Na4CdAs2 (R-3m)

Na4CdAs2 was derived from K4CdAs2 (R-3m) by replacing K by Na.

How was it computed?
HSE06: hybrid DFT (our DFT code), gave the structure
G0W0@HSE06: many-body GW (VASP), at the HSE06 geometry
r2SCAN: meta-GGA DFT (our DFT code), relaxed for itself

Computing times, on virtual CPUs of a shared Intel Xeon server
Method | k-points | One run
HSE06 (our DFT code) | 3×3×3 | 4.6 min on 2 CPUs
r2SCAN (our DFT code) | 6×6×6 | 2.1 min on 2 CPUs
LAK (VASP) | 6×6×6 | not given
G0W0@HSE06 (VASP) | 3×3×3 | not given
evGW@r2SCAN (VASP) | 3×3×3 | not given
One run is the wall time to compute the 7-atom cell from scratch, at fixed geometry with those k-points, plus any analysis of its bands, orbitals and charges, which differs between methods. Semilocal runs correct the energies, forces and stresses of HSE06 (our DFT code) for a coarse k-mesh, and a single run's time leaves them out.

The G0W0@HSE06 gap is rough, as its basis and k-mesh aren't fully converged. The HSE06 k-mesh is coarse, which can put its gap about 0.05 eV off.

Where are the atoms?
The crystal is trigonal (R-3m). Its primitive cell in POSCAR format:
Na4CdAs2
1.0
-2.5673 4.4467 0
2.5673 4.4467 0
-2.5673 -1.4822 -8.7943
Na As Cd
4 2 1
Direct
0.2073 0.5853 0.378
0.7927 0.4147 0.622
0.4082 0.1836 0.7754
0.5918 0.8164 0.2246
0.9056 0.1888 0.2833
0.0944 0.8112 0.7167
0 0 0

What is known of its stability?
At 0 K, PBEsol in our DFT code finds no imaginary vibration at the zone centre.

What does the calculation predict?
Band gap (eV): HSE06 gives 1.04, G0W0@HSE06 gives 1.61, r2SCAN gives 0.85
Formation energy (eV/atom): HSE06 gives −0.463, r2SCAN gives −0.518
Volume per atom (Å³): HSE06 gives 28.68, r2SCAN gives 28.28
Bulk modulus (GPa): HSE06 gives 22, r2SCAN gives 23
Harmonic-mean electron mass (m_e): HSE06 gives 0.167, r2SCAN gives 0.177
Harmonic-mean hole mass (m_e): HSE06 gives 0.64, r2SCAN gives 0.70

In HSE06 the gap is indirect. evGW@r2SCAN tends to overestimate gaps. The self-consistent evGW@r2SCAN in the program VASP gives a band gap of 1.70 eV. PBEsol in our DFT code disagrees on the band gap, giving 0.42 eV. The machine-learned potential PET-OMAD-S+D3(BJ) disagrees on the formation energy, giving −0.325 eV/atom.